Relaxed structures: YAlO3

In YAlO3, every O atom was replaced by S or Se. Each began in the structure of YAlO3, and the atoms and the lattice relaxed within its symmetry.

YAlSe3 (R32), relaxed in PBEsol (GPAW):
{"group": "R32", "cell": {"a": 6.791, "c": 18.157}, "sites": [["Al", "6c", 0, 0, 0.0981], ["Se", "9d", 0, 0.7199, 0], ["Se", "9e", 0, 0.3318, 0.5], ["Y", "6c", 0, 0, 0.4005]]}
